Relaxed structures: TiPd3

A uniaxial stress strained TiPd3 along [111]. Positive strain is tensile. The atoms and the rest of the lattice relaxed, so that the only stress is the imposed one.

TiPd3 (Pm-3m), -3% uniaxial strain along [111], relaxed in r2SCAN (our DFT code):
{"group": "R-3m", "cell": {"a": 5.552, "c": 6.54}, "sites": [["Pd", "9e", 0, 0.5, 0], ["Ti", "3a", 0, 0, 0]]}

TiPd3 (Pm-3m), -3% uniaxial strain along [111], relaxed in PBEsol (our DFT code):
{"group": "R-3m", "cell": {"a": 5.514, "c": 6.497}, "sites": [["Pd", "9e", 0, 0.5, 0], ["Ti", "3a", 0, 0, 0]]}

TiPd3 (Pm-3m), -3% uniaxial strain along [111], relaxed in OFR2 (VASP):
{"group": "R-3m", "cell": {"a": 5.523, "c": 6.507}, "sites": [["Pd", "9e", 0, 0.5, 0], ["Ti", "3a", 0, 0, 0]]}

TiPd3 (Pm-3m), -3% uniaxial strain along [111], relaxed in LAK (VASP):
{"group": "R-3m", "cell": {"a": 5.669, "c": 6.681}, "sites": [["Pd", "9e", 0, 0.5, 0], ["Ti", "3a", 0, 0, 0]]}

TiPd3 (Pm-3m), -3% uniaxial strain along [111], relaxed in HSE06 (our DFT code):
{"group": "R-3m", "cell": {"a": 5.541, "c": 6.528}, "sites": [["Pd", "9e", 0, 0.5, 0], ["Ti", "3a", 0, 0, 0]]}

TiPd3 (Pm-3m), -1.5% uniaxial strain along [111], relaxed in r2SCAN (our DFT code):
{"group": "R-3m", "cell": {"a": 5.527, "c": 6.641}, "sites": [["Pd", "9e", 0, 0.5, 0], ["Ti", "3a", 0, 0, 0]]}

TiPd3 (Pm-3m), -1.5% uniaxial strain along [111], relaxed in PBEsol (our DFT code):
{"group": "R-3m", "cell": {"a": 5.49, "c": 6.598}, "sites": [["Pd", "9e", 0, 0.5, 0], ["Ti", "3a", 0, 0, 0]]}

TiPd3 (Pm-3m), -1.5% uniaxial strain along [111], relaxed in OFR2 (VASP):
{"group": "R-3m", "cell": {"a": 5.499, "c": 6.607}, "sites": [["Pd", "9e", 0, 0.5, 0], ["Ti", "3a", 0, 0, 0]]}

TiPd3 (Pm-3m), -1.5% uniaxial strain along [111], relaxed in LAK (VASP):
{"group": "R-3m", "cell": {"a": 5.645, "c": 6.784}, "sites": [["Pd", "9e", 0, 0.5, 0], ["Ti", "3a", 0, 0, 0]]}

TiPd3 (Pm-3m), -1.5% uniaxial strain along [111], relaxed in HSE06 (our DFT code):
{"group": "R-3m", "cell": {"a": 5.517, "c": 6.629}, "sites": [["Pd", "9e", 0, 0.5, 0], ["Ti", "3a", 0, 0, 0]]}

TiPd3 (Pm-3m), +1.5% uniaxial strain along [111], relaxed in r2SCAN (our DFT code):
{"group": "R-3m", "cell": {"a": 5.486, "c": 6.844}, "sites": [["Pd", "9e", 0, 0.5, 0], ["Ti", "3a", 0, 0, 0]]}

TiPd3 (Pm-3m), +1.5% uniaxial strain along [111], relaxed in PBEsol (our DFT code):
{"group": "R-3m", "cell": {"a": 5.45, "c": 6.799}, "sites": [["Pd", "9e", 0, 0.5, 0], ["Ti", "3a", 0, 0, 0]]}

TiPd3 (Pm-3m), +1.5% uniaxial strain along [111], relaxed in OFR2 (VASP):
{"group": "R-3m", "cell": {"a": 5.457, "c": 6.809}, "sites": [["Pd", "9e", 0, 0.5, 0], ["Ti", "3a", 0, 0, 0]]}

TiPd3 (Pm-3m), +1.5% uniaxial strain along [111], relaxed in LAK (VASP):
{"group": "R-3m", "cell": {"a": 5.604, "c": 6.991}, "sites": [["Pd", "9e", 0, 0.5, 0], ["Ti", "3a", 0, 0, 0]]}

TiPd3 (Pm-3m), +1.5% uniaxial strain along [111], relaxed in HSE06 (our DFT code):
{"group": "R-3m", "cell": {"a": 5.475, "c": 6.831}, "sites": [["Pd", "9e", 0, 0.5, 0], ["Ti", "3a", 0, 0, 0]]}

TiPd3 (Pm-3m), +3% uniaxial strain along [111], relaxed in r2SCAN (our DFT code):
{"group": "R-3m", "cell": {"a": 5.468, "c": 6.945}, "sites": [["Pd", "9e", 0, 0.5, 0], ["Ti", "3a", 0, 0, 0]]}

TiPd3 (Pm-3m), +3% uniaxial strain along [111], relaxed in PBEsol (our DFT code):
{"group": "R-3m", "cell": {"a": 5.433, "c": 6.899}, "sites": [["Pd", "9e", 0, 0.5, 0], ["Ti", "3a", 0, 0, 0]]}

TiPd3 (Pm-3m), +3% uniaxial strain along [111], relaxed in AM05 (VASP):
{"group": "R-3m", "cell": {"a": 5.425, "c": 6.89}, "sites": [["Pd", "9e", 0, 0.5, 0], ["Ti", "3a", 0, 0, 0]]}

TiPd3 (Pm-3m), +3% uniaxial strain along [111], relaxed in OFR2 (VASP):
{"group": "R-3m", "cell": {"a": 5.44, "c": 6.909}, "sites": [["Pd", "9e", 0, 0.5, 0], ["Ti", "3a", 0, 0, 0]]}

TiPd3 (Pm-3m), +3% uniaxial strain along [111], relaxed in LAK (VASP):
{"group": "R-3m", "cell": {"a": 5.587, "c": 7.094}, "sites": [["Pd", "9e", 0, 0.5, 0], ["Ti", "3a", 0, 0, 0]]}

TiPd3 (Pm-3m), +3% uniaxial strain along [111], relaxed in HSE06 (our DFT code):
{"group": "R-3m", "cell": {"a": 5.457, "c": 6.932}, "sites": [["Pd", "9e", 0, 0.5, 0], ["Ti", "3a", 0, 0, 0]]}

TiPd3 (Pm-3m), +3% uniaxial strain along [111], other dimensions held, relaxed in r2SCAN (our DFT code):
{"group": "R-3m", "cell": {"a": 5.505, "c": 6.945}, "sites": [["Pd", "9e", 0, 0.5, 0], ["Ti", "3a", 0, 0, 0]]}

TiPd3 (Pm-3m), +3% uniaxial strain along [111], other dimensions held, relaxed in PBEsol (our DFT code):
{"group": "R-3m", "cell": {"a": 5.469, "c": 6.899}, "sites": [["Pd", "9e", 0, 0.5, 0], ["Ti", "3a", 0, 0, 0]]}

TiPd3 (Pm-3m), +3% uniaxial strain along [111], other dimensions held, relaxed in OFR2 (VASP):
{"group": "R-3m", "cell": {"a": 5.477, "c": 6.909}, "sites": [["Pd", "9e", 0, 0.5, 0], ["Ti", "3a", 0, 0, 0]]}

TiPd3 (Pm-3m), +3% uniaxial strain along [111], other dimensions held, relaxed in LAK (VASP):
{"group": "R-3m", "cell": {"a": 5.623, "c": 7.094}, "sites": [["Pd", "9e", 0, 0.5, 0], ["Ti", "3a", 0, 0, 0]]}

TiPd3 (Pm-3m), +3% uniaxial strain along [111], other dimensions held, relaxed in HSE06 (our DFT code):
{"group": "R-3m", "cell": {"a": 5.495, "c": 6.932}, "sites": [["Pd", "9e", 0, 0.5, 0], ["Ti", "3a", 0, 0, 0]]}
